Relaxed structures: NaTaF6

Biaxial strain was applied to NaTaF6 in the (111) plane. Positive strain is tensile. The atoms and the rest of the lattice relaxed, so that the only stress is the imposed one.

NaTaF6 (Fm-3m), relaxed in HSE06 (VASP):
{"group": "Fm-3m", "cell": {"a": 8.411}, "sites": [["F", "24e", 0, 0, 0.2734], ["Na", "4a", 0, 0, 0], ["Ta", "4b", 0, 0, 0.5]]}

NaTaF6 (Fm-3m), relaxed in PBEsol (Quantum ESPRESSO):
{"group": "Fm-3m", "cell": {"a": 8.435}, "sites": [["F", "24e", 0, 0, 0.2736], ["Na", "4a", 0, 0, 0], ["Ta", "4b", 0, 0, 0.5]]}

NaTaF6 (Fm-3m), relaxed in r2SCAN (VASP):
{"group": "Fm-3m", "cell": {"a": 8.323}, "sites": [["F", "24e", 0, 0, 0.2704], ["Na", "4a", 0, 0, 0], ["Ta", "4b", 0, 0, 0.5]]}

NaTaF6 (Fm-3m), +1% biaxial strain in the (111) plane, relaxed in HSE06 (VASP):
{"group": "R-3m", "cell": {"a": 6.009, "c": 14.367}, "sites": [["F", "18h", 0.0338, 0.5169, 0.2431], ["Na", "3a", 0, 0, 0], ["Ta", "3b", 0, 0, 0.5]]}

NaTaF6 (Fm-3m), +1% biaxial strain in the (111) plane, relaxed in PBEsol (Quantum ESPRESSO):
{"group": "R-3m", "cell": {"a": 6.024, "c": 14.412}, "sites": [["F", "18h", 0.034, 0.517, 0.243], ["Na", "3a", 0, 0, 0], ["Ta", "3b", 0, 0, 0.5]]}

NaTaF6 (Fm-3m), +1% biaxial strain in the (111) plane, relaxed in r2SCAN (VASP):
{"group": "R-3m", "cell": {"a": 5.945, "c": 14.204}, "sites": [["F", "18h", 0.0298, 0.5149, 0.2442], ["Na", "3a", 0, 0, 0], ["Ta", "3b", 0, 0, 0.5]]}

NaTaF6 (Fm-3m), +2% biaxial strain in the (111) plane, relaxed in HSE06 (VASP):
{"group": "R-3m", "cell": {"a": 6.068, "c": 14.176}, "sites": [["F", "18h", 0.0364, 0.5182, 0.244], ["Na", "3a", 0, 0, 0], ["Ta", "3b", 0, 0, 0.5]]}

NaTaF6 (Fm-3m), +2% biaxial strain in the (111) plane, relaxed in PBEsol (Quantum ESPRESSO):
{"group": "R-3m", "cell": {"a": 6.084, "c": 14.212}, "sites": [["F", "18h", 0.0366, 0.5183, 0.244], ["Na", "3a", 0, 0, 0], ["Ta", "3b", 0, 0, 0.5]]}

NaTaF6 (Fm-3m), +2% biaxial strain in the (111) plane, relaxed in r2SCAN (VASP):
{"group": "R-3m", "cell": {"a": 6.004, "c": 13.985}, "sites": [["F", "18h", 0.0323, 0.5162, 0.2452], ["Na", "3a", 0, 0, 0], ["Ta", "3b", 0, 0, 0.5]]}

NaTaF6 (Fm-3m), +3% biaxial strain in the (111) plane, relaxed in HSE06 (VASP):
{"group": "R-3m", "cell": {"a": 6.128, "c": 13.98}, "sites": [["F", "18h", 0.0389, 0.5194, 0.2449], ["Na", "3a", 0, 0, 0], ["Ta", "3b", 0, 0, 0.5]]}

NaTaF6 (Fm-3m), +3% biaxial strain in the (111) plane, relaxed in PBEsol (Quantum ESPRESSO):
{"group": "R-3m", "cell": {"a": 6.144, "c": 14.009}, "sites": [["F", "18h", 0.0391, 0.5195, 0.245], ["Na", "3a", 0, 0, 0], ["Ta", "3b", 0, 0, 0.5]]}

NaTaF6 (Fm-3m), +3% biaxial strain in the (111) plane, relaxed in r2SCAN (VASP):
{"group": "R-3m", "cell": {"a": 6.063, "c": 13.793}, "sites": [["F", "18h", 0.0349, 0.5174, 0.2462], ["Na", "3a", 0, 0, 0], ["Ta", "3b", 0, 0, 0.5]]}

NaTaF6 (Fm-3m), +3% biaxial strain in the (111) plane, other dimensions held, relaxed in HSE06 (VASP):
{"group": "R-3m", "cell": {"a": 6.128, "c": 14.573}, "sites": [["F", "18h", 0.0391, 0.5195, 0.2421], ["Na", "3a", 0, 0, 0], ["Ta", "3b", 0, 0, 0.5]]}

NaTaF6 (Fm-3m), +3% biaxial strain in the (111) plane, other dimensions held, relaxed in PBEsol (Quantum ESPRESSO):
{"group": "R-3m", "cell": {"a": 6.144, "c": 14.611}, "sites": [["F", "18h", 0.0392, 0.5196, 0.2421], ["Na", "3a", 0, 0, 0], ["Ta", "3b", 0, 0, 0.5]]}

NaTaF6 (Fm-3m), +3% biaxial strain in the (111) plane, other dimensions held, relaxed in r2SCAN (VASP):
{"group": "R-3m", "cell": {"a": 6.063, "c": 14.418}, "sites": [["F", "18h", 0.0349, 0.5175, 0.2432], ["Na", "3a", 0, 0, 0], ["Ta", "3b", 0, 0, 0.5]]}
